LuScInF7 (Immm)

LuScInF7 was built from Sc2InF7 (Cmmm) by replacing 50% of the Sc by Lu in an ordered pattern.

r2SCAN: meta-GGA DFT (VASP), gave the structure
HSE06: hybrid DFT (VASP), at the r2SCAN geometry
PBEsol: plane-wave DFT (VASP), relaxed for itself
SevenNet-0: machine-learned potential, relaxed for itself

Computing times, on virtual CPUs of a shared Intel Xeon server
Method | k-points | One run
r2SCAN (VASP) | 4×4×4 | not given
PBEsol (VASP) | 4×4×4 | not given
SCAN (GPAW) | 4×4×4 | 62 min on 8 CPUs
B3LYP (VASP) | 2×2×2 | not given
HSE06 (VASP) | 2×2×2 | not given
SevenNet-0 | n/a | under 1 s on 1 CPU
One run is the wall time to compute the 20-atom cell from scratch, at fixed geometry with those k-points, plus any analysis of its bands, orbitals and charges, which differs between methods.

Optical values are for the mean permittivity over polarisations, from direct transitions, broadened by 0.1 eV or more, and lack excitons, local fields and phonons. They have a k-mesh of their own (6×6×6), which can leave them a few per cent off. For HSE06 they come from the transitions of r2SCAN, all moved by the difference between the direct gaps, which can jump by a few tenths of an eV where that gap changes its k-point or its bands. The onset of absorption is not the band gap. In tests on known crystals, it was typically 23% too low in PBEsol and 8% too low in r2SCAN, but 9% too high with the hybrid HSE06. In tests on transparent crystals, the index at 589 nm was typically 11% too high in PBEsol and 6% too high in r2SCAN, and 3 or 4% off with the hybrid HSE06.

{"space_group": "Immm (No. 71)", "abc_angstrom": [6.735, 8.344, 10.94], "angles": [90, 90, 90], "sites": [["F", "2a", 0, 0, 0], ["F", "2d", 0, 0.5, 0], ["F", "8l", 0, 0.2422, 0.2003], ["F", "8m", 0.3033, 0, 0.1419], ["F", "8m", 0.182, 0, 0.3507], ["Lu", "4j", 0, 0.5, 0.1961], ["Sc", "4i", 0, 0, 0.1881], ["In", "4h", 0, 0.2387, 0.5]]}

Lu has 7 F at 2.15 to 2.21 Å; Sc has 7 F at 2.03 to 2.16 Å.

At 0 K, SevenNet-0 finds a vibration that is very soft or unstable.

Band gap (eV): r2SCAN gives 4.28, HSE06 gives 5.02, PBEsol gives 4.00
Formation energy (eV/atom): r2SCAN gives −3.813, PBEsol gives −3.517, SevenNet-0 gives −3.561
Volume per atom (Å³): r2SCAN gives 15.37, PBEsol gives 15.21, SevenNet-0 gives 15.80
Onset of strong absorption (10 per μm), in eV: r2SCAN gives 4.80, HSE06 gives 5.52, PBEsol gives 4.49
Reflectance at 589 nm (%): r2SCAN gives 6.8, HSE06 gives 6.1, PBEsol gives 8.0
Refractive index at 589 nm: r2SCAN gives 1.71, HSE06 gives 1.65, PBEsol gives 1.79

In r2SCAN the gap is indirect; the valence edge is mainly In s and F p.